Computed properties of SrCa3Cl8 (Pm-3m)

This crystal was built from SrCl2 (Fm-3m) by replacing 75% of the Sr by Ca in an ordered pattern.

Method
r2SCAN: meta-GGA DFT (VASP), gave the structure
G0W0@r2SCAN: many-body GW (VASP), at the r2SCAN geometry
PBEsol: plane-wave DFT (VASP), relaxed for itself

Computing times, on virtual CPUs of a shared Intel Xeon server
Method | k-points | One run
r2SCAN (VASP) | 4×4×4 | not given
PBEsol (VASP) | 4×4×4 | not given
mBEEF (VASP) | 4×4×4 | not given
HSE06 (Quantum ESPRESSO) | 2×2×2 | 3.5 min on 8 CPUs
DSH (VASP) | 2×2×2 | not given
G0W0@r2SCAN (VASP) | 2×2×2 | not given
evGW@r2SCAN (VASP) | 2×2×2 | not given
One run is the wall time to compute the 12-atom cell from scratch, at fixed geometry with those k-points, plus any analysis of its bands, orbitals and charges, which differs between methods. One run of DSH (VASP) leaves out the run for its permittivity.

A machine-learned potential finds that this structure, once disturbed, distorts and gains at least 27 meV per atom. The G0W0@r2SCAN gap is rough, as its basis and k-mesh aren't fully converged.

Properties
Property | r2SCAN | G0W0@r2SCAN | PBEsol
Band gap (eV) | 5.42 | 7.88 | 4.76
Formation energy (eV/atom) | −2.712 | n/a | −2.449
Volume per atom (Å³) | 25.94 | n/a | 25.09
Mean static permittivity | n/a | n/a | 9.6
Bulk modulus (GPa) | n/a | n/a | 42

In r2SCAN the gap is direct in this ordered cell; the valence edge is mainly Cl p. evGW@r2SCAN tends to overestimate gaps. The self-consistent evGW@r2SCAN in the program VASP gives a band gap of 8.45 eV. GLLB-SC in the program GPAW has no result, as it didn't converge within the allowed steps.

Stability
At 0 K, PBEsol finds a vibration that is very soft or unstable, though rVV10 in the program Quantum ESPRESSO finds no imaginary vibration at the zone centre.

Structure
data_SrCa3Cl8
_symmetry_space_group_name_H-M 'Pm-3m'
_symmetry_Int_Tables_number 221
_cell_length_a 6.777
_cell_length_b 6.777
_cell_length_c 6.777
_cell_angle_alpha 90
_cell_angle_beta 90
_cell_angle_gamma 90
loop_
_atom_site_label
_atom_site_fract_x
_atom_site_fract_y
_atom_site_fract_z
Cl1 0.2459 0.2459 0.2459
Ca1 0 0 0.5
Sr1 0.5 0.5 0.5